Relaxed structures: In4AlAs5

Films of In4AlAs5 with (100) faces were cut to different thicknesses. Each has the bulk's composition, and bare surfaces. Indices refer to the conventional cell of the ordered crystal (I-4m2). On the cubic axes of the simpler crystal in which Al and In aren't told apart, (100) is of the type {110}. The in-plane lattice was held at the bulk's, and all atoms relaxed.

The (100) surface of In4AlAs5 (I-4m2), 4.3 Å film, relaxed in PBEsol (VASP):
20
Lattice="4.2513 0 0 0 29.9652 0 0 0 15.1258" pbc="T T F"
As 2.126 20.956 6.093
As 2.126 14.776 6.205
As 2.126 2.933 6.28
As 2.126 8.472 6.281
As 2.126 26.63 6.269
In 0 13.675 7.248
In 0 19.885 7.17
In 0 1.821 7.316
Al 0 7.653 7.318
In 0 25.534 7.316
In 2.126 10.552 7.809
In 2.126 16.804 7.81
Al 2.126 22.636 7.808
In 2.126 28.658 7.878
In 2.126 4.902 7.956
As 0 17.915 8.846
As 0 23.455 8.845
As 0 11.647 8.857
As 0 29.758 8.921
As 0 5.973 9.033

The (100) surface of In4AlAs5 (I-4m2), 6.4 Å film, relaxed in PBEsol (VASP):
30
Lattice="4.2513 0 0 0 29.9652 0 0 0 17.2515" pbc="T T F"
As 2.126 3.126 6.213
As 2.126 15.001 6.215
As 2.126 26.968 6.214
As 2.126 8.805 6.259
As 2.126 21.203 6.35
In 0 1.767 6.872
Al 0 7.698 6.945
In 0 13.64 6.869
In 0 19.817 6.924
In 0 25.611 6.874
In 2.126 4.299 8.626
As 0 5.909 8.626
In 2.126 10.066 8.626
As 0 11.669 8.626
In 2.126 16.184 8.626
As 0 17.792 8.626
Al 2.126 22.242 8.626
As 0 23.626 8.626
In 2.126 28.15 8.626
As 0 29.759 8.626
Al 0 7.698 10.307
In 0 19.817 10.327
In 0 1.767 10.379
In 0 13.64 10.382
In 0 25.611 10.377
As 2.126 21.203 10.901
As 2.126 3.126 11.038
As 2.126 8.805 10.993
As 2.126 15.001 11.037
As 2.126 26.968 11.037

The (100) surface of In4AlAs5 (I-4m2), 8.5 Å film, relaxed in PBEsol (VASP):
40
Lattice="4.2513 0 0 0 29.9652 0 0 0 19.3773" pbc="T T F"
As 2.126 14.983 6.133
As 2.126 3.123 6.233
As 2.126 26.941 6.179
As 2.126 8.76 6.265
As 2.126 21.22 6.309
In 0 13.715 6.963
In 0 19.914 7.049
In 0 25.661 6.993
In 0 1.842 7.051
Al 0 7.744 7.09
In 2.126 16.328 8.409
In 2.126 4.441 8.523
In 2.126 10.213 8.481
Al 2.126 22.349 8.492
In 2.126 28.268 8.466
As 0 11.766 8.689
As 0 17.875 8.658
As 0 23.677 8.681
As 0 29.818 8.733
As 0 5.998 8.79
As 2.126 14.835 10.644
As 2.126 20.98 10.587
As 2.126 2.892 10.719
As 2.126 8.695 10.696
As 2.126 26.748 10.689
Al 0 7.367 10.885
In 0 13.285 10.912
In 0 19.423 10.854
In 0 25.195 10.897
In 0 1.345 10.968
In 2.126 4.931 12.329
In 2.126 16.825 12.326
Al 2.126 22.727 12.287
In 2.126 10.678 12.384
In 2.126 28.697 12.414
As 0 6.238 13.068
As 0 18.106 13.144
As 0 23.742 13.112
As 0 0.001 13.245
As 0 11.959 13.198
